Tetragonal Mn5Fe4Pd from first principles

This crystal was built from Hf5Fe4Pd (P4/mmm) by replacing Hf by Mn.

VASP relaxed the cell in PBEsol, with PBE PAW potentials (Mn_pv, Fe, Pd), a 500 eV cutoff, Gaussian smearing of 0.1 eV. That geometry also served for r2SCAN+SOC (VASP).

Computing times, on virtual CPUs of a shared AMD EPYC server
Method | k-points | One run
PBEsol (VASP) | 12×12×2 | 3 min on 12 CPUs
r2SCAN+SOC (VASP) | 12×12×2 | 1.8 h on 16 CPUs
One run is the wall time to compute the 10-atom cell from scratch, at fixed geometry with those k-points, plus any analysis of its bands, orbitals and charges, which differs between methods.

The formation energy's elemental references include antiferromagnetic fcc Mn. Optical values are for the mean permittivity over polarisations, from direct transitions, broadened by 0.1 eV or more, and lack excitons, local fields and phonons. They have a k-mesh of their own (16×16×4), which can leave them a few per cent off. Free electrons have Gaussian fillings of 0.2 eV here, and an assumed damping of 0.1 eV. In tests on known metals, the reflectance of orange or red light was typically 5 points off, but up to 30 in coloured ones such as copper and gold. In tests on known crystals, the index and extinction at 193 nm were typically 0.1 off, and at times 0.6. The density of states is a broadened average over interpolated bands, and can be 20% or more from the value at the Fermi level itself. The spins were started parallel, and another order may lie lower.

Tetragonal, P4/mmm (No. 123), with a = 2.810 Å, c = 14.409 Å
Fe 2h (1/2, 1/2, 0.0933), 2h (1/2, 1/2, 0.2832)
Pd 1d (1/2, 1/2, 1/2)
Mn 1a (0, 0, 0), 2g (0, 0, 0.1896), 2g (0, 0, 0.3810)

Property | Method and value
Formation energy (eV/atom) | PBEsol gives 0.090
Spin moment per atom (μB) | PBEsol gives 1.68, r2SCAN+SOC gives 1.84
Volume per atom (Å³) | PBEsol gives 11.38
Reflectance at 589 nm (%) | PBEsol gives 63.7
Refractive index at 589 nm | PBEsol gives 3.16
Extinction coefficient at 193 nm | PBEsol gives 1.99
Density of states at E_F (states/eV per atom) | PBEsol gives 1.10, r2SCAN+SOC gives 0.66

It has no band gap in PBEsol, and the states at the Fermi level are mainly Mn d and Fe d. In GPAW, PBEsol gives a refractive index at 589 nm of 2.86 and an extinction coefficient at 193 nm of 1.78.

In PBEsol it is unstable against its elements.